Relaxed structures: TiVGe2Si2

Films of TiVGe2Si2 with (110) faces were cut to different thicknesses. Each has the bulk's composition, and bare surfaces. Indices refer to the conventional cell of the ordered crystal (F222). The in-plane lattice was held at the bulk's, and all atoms relaxed.

TiVGe2Si2 (F222), relaxed in PBEsol:
{"group": "F222", "cell": {"a": 4.768, "b": 8.226, "c": 8.531}, "sites": [["Ge", "8i", 0.25, 0.0849, 0.25], ["Si", "8f", 0, 0.1631, 0], ["Ti", "4b", 0, 0, 0.5], ["V", "4d", 0.25, 0.25, 0.75]]}

The (110) surface of TiVGe2Si2 (F222), 4.1 Å film, relaxed in PBEsol:
12
Lattice="8.5302 0 0 0 4.7537 0 0 0 16.4248" pbc="T T F"
Ge 2.164 2.06 6.773
Ge 0.28 3.723 6.766
Si 6.091 1.326 7.148
Si 4.272 4.622 7.231
V 6.521 3.632 7.915
Ti 8.395 1.236 8.009
Ti 4.13 2.35 8.416
V 2.256 4.708 8.51
Si 0.007 3.718 9.194
Si 1.826 2.261 9.277
Ge 6.429 1.526 9.652
Ge 4.545 4.617 9.658

The (110) surface of TiVGe2Si2 (F222), 4.1 Å film, relaxed in r2SCAN:
12
Lattice="8.5485 0 0 0 4.7876 0 0 0 16.4248" pbc="T T F"
Ge 0.266 3.755 6.732
Ge 2.144 2.115 6.781
Si 6.112 1.333 7.141
Si 4.307 4.672 7.258
V 6.54 3.645 7.93
Ti 8.415 1.241 8.027
Ti 4.14 2.371 8.398
V 2.266 4.754 8.495
Si 0.033 3.727 9.167
Si 1.837 2.279 9.284
Ge 6.418 1.497 9.644
Ge 4.54 4.645 9.693

The (110) surface of TiVGe2Si2 (F222), 6.2 Å film, relaxed in PBEsol:
18
Lattice="8.5302 0 0 0 4.7537 0 0 0 18.4873" pbc="T T F"
Ge 2.052 0.037 6.336
Si 4.426 2.703 6.412
Ge 6.041 1.222 7.546
Si 0.306 3.604 7.683
Ge 2.269 2.202 7.763
Si 4.134 4.601 7.945
Ti 8.391 1.177 8.24
V 6.483 3.576 8.247
V 2.149 0.014 9.244
Ti 4.284 2.391 9.244
V 6.483 1.206 10.241
Ti 8.391 3.605 10.247
Si 4.134 0.18 10.543
Ge 2.269 2.58 10.724
Si 0.306 1.177 10.805
Ge 6.041 3.56 10.941
Si 4.426 2.078 12.075
Ge 2.052 4.745 12.152

The (110) surface of TiVGe2Si2 (F222), 6.2 Å film, relaxed in r2SCAN:
18
Lattice="8.5485 0 0 0 4.7876 0 0 0 18.4873" pbc="T T F"
Ge 2.022 0.034 6.318
Si 4.456 2.728 6.394
Ge 6.03 1.216 7.541
Ge 2.286 2.181 7.719
Si 0.339 3.61 7.691
Si 4.137 4.608 7.925
Ti 8.401 1.168 8.219
V 6.506 3.586 8.226
V 2.162 0.014 9.244
Ti 4.285 2.408 9.244
V 6.506 1.23 10.261
Ti 8.401 3.647 10.269
Si 4.137 0.208 10.562
Si 0.339 1.205 10.797
Ge 2.286 2.635 10.769
Ge 6.03 3.6 10.947
Si 4.456 2.088 12.093
Ge 2.022 4.782 12.169

The (110) surface of TiVGe2Si2 (F222), 8.2 Å film, relaxed in PBEsol:
24
Lattice="8.5302 0 0 0 4.7537 0 0 0 20.5498" pbc="T T F"
Ge 1.968 4.554 6.522
Si 4.562 2.141 6.682
Ti 8.476 1.219 7.184
V 6.369 3.565 7.357
Ge 2.227 2.251 7.755
Si 4.159 4.64 7.802
Ge 6.341 1.177 8.418
Si 0.063 3.587 8.383
Ti 4.249 2.36 9.33
V 2.142 4.748 9.292
Si 8.517 1.238 9.851
Ge 6.375 3.601 9.921
Ge 2.11 2.376 10.629
Si 4.251 4.739 10.699
Ti 8.514 3.617 11.219
V 6.407 1.229 11.258
Ge 2.075 0.046 12.131
Si 4.328 2.39 12.167
Si 8.424 1.337 12.748
Ge 6.492 3.726 12.795
V 2.104 2.412 13.192
Ti 4.211 0.005 13.366
Si 0.297 3.836 13.868
Ge 6.233 1.423 14.028

The (110) surface of TiVGe2Si2 (F222), 8.2 Å film, relaxed in r2SCAN:
24
Lattice="8.5485 0 0 0 4.7876 0 0 0 20.5498" pbc="T T F"
Ge 1.96 4.578 6.51
Si 4.596 2.128 6.677
Ti 8.499 1.223 7.188
V 6.371 3.594 7.353
Ge 2.246 2.272 7.716
Si 4.156 4.68 7.766
Ge 6.35 1.179 8.414
Si 0.068 3.598 8.364
Ti 4.254 2.382 9.333
V 2.145 4.785 9.291
Si 8.538 1.257 9.843
Ge 6.382 3.634 9.918
Ge 2.108 2.386 10.631
Si 4.264 4.763 10.706
Ti 8.528 3.638 11.217
V 6.419 1.235 11.259
Ge 2.076 0.053 12.136
Si 4.342 2.422 12.186
Si 8.43 1.339 12.783
Ge 6.521 3.747 12.834
V 2.097 2.426 13.197
Ti 4.225 0.009 13.362
Si 0.321 3.891 13.873
Ge 6.234 1.442 14.04

The (110) surface of TiVGe2Si2 (F222), 10.3 Å film, relaxed in PBEsol:
30
Lattice="8.5302 0 0 0 4.7537 0 0 0 22.6123" pbc="T T F"
Ge 1.964 4.541 6.492
Si 4.568 2.148 6.647
Ti 8.48 1.197 7.212
V 6.382 3.546 7.38
Ge 2.23 2.245 7.72
Si 4.157 4.641 7.75
Ge 6.325 1.156 8.409
Si 0.083 3.57 8.374
Ti 4.247 2.378 9.284
V 2.142 4.749 9.262
Si 8.5 1.193 9.88
Ge 6.414 3.569 9.913
Ge 2.098 2.377 10.581
Si 4.263 4.738 10.618
V 6.376 1.209 11.306
Ti 0.006 3.586 11.306
Ge 2.098 0.042 12.031
Si 4.263 2.434 11.995
Si 8.5 1.226 12.733
Ge 6.414 3.604 12.699
Ti 4.247 0.041 13.328
V 2.142 2.423 13.35
Ge 6.325 1.262 14.204
Si 0.083 3.603 14.238
Ge 2.23 0.173 14.892
Si 4.157 2.532 14.863
V 6.382 3.626 15.232
Ti 8.48 1.222 15.4
Si 4.568 0.27 15.965
Ge 1.964 2.632 16.121

The (110) surface of TiVGe2Si2 (F222), 10.3 Å film, relaxed in r2SCAN:
30
Lattice="8.5485 0 0 0 4.7876 0 0 0 22.6123" pbc="T T F"
Ge 1.975 4.576 6.464
Si 4.585 2.156 6.63
Ti 8.515 1.198 7.212
V 6.381 3.576 7.372
Ge 2.246 2.277 7.683
Si 4.158 4.689 7.713
Si 0.09 3.586 8.338
Ge 6.333 1.165 8.381
V 2.141 0.001 9.247
Ti 4.257 2.402 9.276
Si 8.521 1.208 9.872
Ge 6.423 3.607 9.905
Ge 2.098 2.389 10.577
Si 4.267 4.762 10.622
V 6.378 1.218 11.306
Ti 0.006 3.612 11.306
Ge 2.098 0.047 12.035
Si 4.267 2.462 11.99
Si 8.521 1.228 12.741
Ge 6.423 3.616 12.707
Ti 4.257 0.034 13.336
V 2.141 2.435 13.365
Ge 6.333 1.271 14.232
Si 0.09 3.638 14.274
Ge 2.246 0.159 14.93
Si 4.158 2.535 14.899
V 6.381 3.647 15.241
Ti 8.515 1.238 15.4
Si 4.585 0.28 15.983
Ge 1.975 2.648 16.148
